Tetragonal SrCuV2F11 from first principles

The starting structure is that of LiBaZr2F11 (I4/m), with Zr replaced by V, Ba replaced by Sr, and Li replaced by Cu.

VASP relaxed the atoms and the lattice in PBE+U, with PBE PAW potentials (F, V_pv, Cu, Sr_sv), a 520 eV cutoff, Gaussian smearing of 0.05 eV, U = 3.25 eV on V d and 4×4×4 k-points along the computed cell's own vectors. r2SCAN was run once at that geometry, with no U, from the same starting spins. The spins are collinear and spin–orbit coupling is left out, so no moment has an orbital part. An atom's moment is the part within a sphere round it, so the atoms' moments needn't add up to the cell's. In a test, such moments on V to Ni lay typically 0.2 to 0.4 μB from measured ordered moments. In a test, a search of spin orders like the one below ended with antiparallel spins for three in four known antiferromagnets, and with parallel ones for seven in eight ferromagnets.

Computing times, on virtual CPUs of a shared Intel Xeon server
Method | k-points | Work | Runs | Total CPU time
PBE+U (VASP) | 4×4×4 | 1 cell of 30 atoms, relaxed | 7 | 64 h
r2SCAN (VASP) | 4×4×4 | 1 cell of 30 atoms, fixed geometry | 1 | 5.3 h
A total includes any relaxation, mostly from another method's geometry, and further runs for band edges, spin states, other properties or references, whose cells and meshes can differ.

In a metal, r2SCAN tends to overstate moments. The PBE+U formation energy is against the pure elements, each relaxed by the same method but with no U on V. It includes the fitted corrections of Wang et al. (2021) that the Materials Project uses: −0.462 eV for each F and −1.700 eV for each V. In a test on known compounds, such values lay typically 0.05 eV per atom from measured enthalpies, and over 0.18 in one case of ten. It doesn't show whether the crystal is stable against other compounds.

The crystal is tetragonal (I4/m). Its 30-atom cell in fractional coordinates:
a, b, c = 7.869, 7.869, 7.869 Å; α, β, γ = 119.1°, 119.1°, 91.57°
F 0.8129 0.5329 0.1357
F 0.8179 0.8709 0.6888
F 0.0391 0.8432 0.5583
F 0.1568 0.7151 0.1959
F 0.5329 0.3972 0.72
F 0.6772 0.8129 0.28
F 0.4808 0.0391 0.1959
F 0.6028 0.3228 0.1357
F 0.5192 0.9609 0.8041
F 0.1291 0.8179 0.947
F 0.5 0 0.5
F 0.8709 0.1821 0.053
F 0.9609 0.1568 0.4417
F 0.4671 0.6028 0.28
F 0.3972 0.6772 0.8643
F 0.1871 0.4671 0.8643
F 0.3228 0.1871 0.72
F 0.8432 0.2849 0.8041
F 0 0.5 0.5
F 0.7151 0.5192 0.5583
F 0.1821 0.1291 0.3112
F 0.2849 0.4808 0.4417
V 0.6329 0.222 0.855
V 0.778 0.6329 0.4109
V 0.3671 0.778 0.145
V 0.222 0.3671 0.5891
Cu 0.75 0.25 0.5
Cu 0.25 0.75 0.5
Sr 0.1804 0.1804 0
Sr 0.8196 0.8196 0

Spin moments in μB, in the same order of atoms:
PBE+U: −0.03 0.00 −0.04 −0.04 −0.03 −0.03 −0.04 −0.03 −0.04 0.00 0.00 0.00 −0.04 −0.03 −0.03 −0.03 −0.03 −0.04 0.00 −0.04 0.00 −0.04 1.31 1.31 1.31 1.31 −0.44 −0.44 0.00 0.00
r2SCAN: −0.02 0.00 −0.02 −0.02 −0.02 −0.02 −0.02 −0.02 −0.02 0.00 0.00 0.00 −0.02 −0.02 −0.02 −0.02 −0.02 −0.02 0.00 −0.02 0.00 −0.02 1.25 1.25 1.25 1.25 0.05 0.05 0.00 0.00

Net spin moment of the 30-atom cell: PBE+U gives 4.00 μB, r2SCAN gives 5.01 μB
Formation energy: PBE+U gives −2.941 eV/atom
Volume: PBE+U gives 11.63 Å³ per atom

In PBE+U the state given has antiparallel spins that don't cancel, and no gap or one of under 0.1 eV. Its spins started with sizes of 3 μB on V and 1 μB on Cu. The crystal was first relaxed from a start with parallel spins, and two other patterns of signs were then tried at that geometry. The first state is the one given. The nearest other had antiparallel spins that cancel, and lay 15 meV per atom of Cu or V above it. An order that wasn't tried may lie lower. The relaxation kept the symmetry of the atoms and their starting spins. Any distortions of under 0.02 Å were then averaged out. r2SCAN reached another spin state than PBE+U did.